Relaxed structures: AuGaAl

One point defect at a time was put into AuGaAl: Al vacancy; Ga vacancy; Al interstitial. The perfect cell has 24 atoms. Its lattice was held, and the atoms relaxed.

A neutral Al vacancy in AuGaAl (R-3m), 24-atom cell, relaxed in PBEsol (GPAW):
{"group": "R3m", "cell": {"a": 8.542, "c": 20.925}, "sites": [["Al", "3a", 0, 0, 0.1241], ["Al", "9b", 0.0024, 0.5012, 0.8747], ["Al", "9b", 0.169, 0.3379, 0.4594], ["Au", "3a", 0, 0, 0.2477], ["Au", "3a", 0, 0, 0.7525], ["Au", "9b", 0.0066, 0.5033, 0.2485], ["Au", "9b", 0.1672, 0.3345, 0.0851], ["Ga", "3a", 0, 0, 0.3737], ["Ga", "3a", 0, 0, 0.6276], ["Ga", "9b", 0.0079, 0.5039, 0.6231], ["Ga", "9b", 0.1675, 0.335, 0.7089]]}

A neutral Ga vacancy in AuGaAl (R-3m), 24-atom cell, relaxed in PBEsol (GPAW):
{"group": "R3m", "cell": {"a": 8.542, "c": 20.925}, "sites": [["Al", "3a", 0, 0, 0.3762], ["Al", "3a", 0, 0, 0.623], ["Al", "9b", 0.0055, 0.5028, 0.6236], ["Al", "9b", 0.1681, 0.3363, 0.7089], ["Au", "3a", 0, 0, 0.2531], ["Au", "3a", 0, 0, 0.7451], ["Au", "9b", 0.0008, 0.5004, 0.2522], ["Au", "9b", 0.1674, 0.3348, 0.0814], ["Ga", "3a", 0, 0, 0.1258], ["Ga", "9b", 0.0016, 0.5008, 0.8742], ["Ga", "9b", 0.1708, 0.3417, 0.4605]]}

A neutral Al interstitial in AuGaAl (R-3m), 24-atom cell, relaxed in PBEsol (GPAW):
{"group": "R3m", "cell": {"a": 8.542, "c": 20.925}, "sites": [["Al", "3a", 0, 0, 0.1278], ["Al", "3a", 0, 0, 0.6347], ["Al", "3a", 0, 0, 0.8816], ["Al", "9b", 0.0087, 0.5044, 0.8822], ["Al", "9b", 0.1734, 0.3468, 0.4627], ["Au", "3a", 0, 0, 0.25], ["Au", "3a", 0, 0, 0.7565], ["Au", "9b", 0, 0.5, 0.2548], ["Au", "9b", 0.0008, 0.5004, 0.7569], ["Ga", "3a", 0, 0, 0.3719], ["Ga", "3a", 0, 0, 0.5015], ["Ga", "9b", 0.0001, 0.5, 0.6302], ["Ga", "9b", 0.1668, 0.3336, 0.7136]]}
